Orthorhombic Li2CdGeSe2Te2 from first principles

This crystal was modelled from Cu2CdGeSe2Te2 (Fmm2) by replacing Cu by Li, then rearranging the Li and Ge atoms into a pattern of space group Aem2.

Method
r2SCAN: meta-GGA DFT (VASP), gave the structure
PBEsol: plane-wave DFT (GPAW), relaxed for itself
PET-OMAD-S+D3(BJ): machine-learned potential, relaxed for itself

Computing times, on virtual CPUs of a shared Intel Xeon server
Method | k-points | One run
r2SCAN (VASP) | 4×4×3 | not given
r2SCAN (GPAW) | 4×4×3 | 3.8 min on 8 CPUs
PBEsol (GPAW) | 4×4×3 | 3 min on 2 CPUs
SCAN+rVV10 (VASP) | 4×4×3 | not given
HSE06 (VASP) | 2×2×2 | not given
HSE12s (VASP) | 2×2×2 | not given
PET-OMAD-S+D3(BJ) | n/a | under 1 s on 1 CPU
One run is the wall time to compute the 16-atom cell from scratch, at fixed geometry with those k-points, plus any analysis of its bands, orbitals and charges, which differs between methods.

Properties
Property | Method and value
Formation energy (eV/atom) | r2SCAN gives −0.641, PBEsol gives −0.491, PET-OMAD-S+D3(BJ) gives −0.456
Volume per atom (Å³) | r2SCAN gives 28.16, PBEsol gives 27.43, PET-OMAD-S+D3(BJ) gives 25.90

It has no band gap in r2SCAN.

Stability
At 0 K, PET-OMAD-S+D3(BJ) finds a vibration that is very soft or unstable. In r2SCAN another ordering, of space group C2, lies 105 meV/atom lower.

Structure
{"space_group": "Aem2 (No. 39)", "abc_angstrom": [8.72, 8.517, 12.134], "angles": [90, 90, 90], "sites": [["Li", "4b", 0.5, 0, 0.2768], ["Ge", "4a", 0, 0, 0.2272], ["Li", "4c", 0.2366, 0.25, 0.4692], ["Se", "4c", 0.4826, 0.25, 0.376], ["Se", "4c", 0.0024, 0.25, 0.8463], ["Cd", "4c", 0.7363, 0.25, 0.4796], ["Te", "8d", 0.7485, 0.013, 0.1208]]}

Li has 2 Se at 2.42 to 2.56 and 2 Te at 2.73 to 2.88 Å; Cd has 2 Se at 2.54 to 2.79 and 2 Te at 2.82 Å; Ge has 2 Se at 2.57 and 2 Te at 2.55 Å.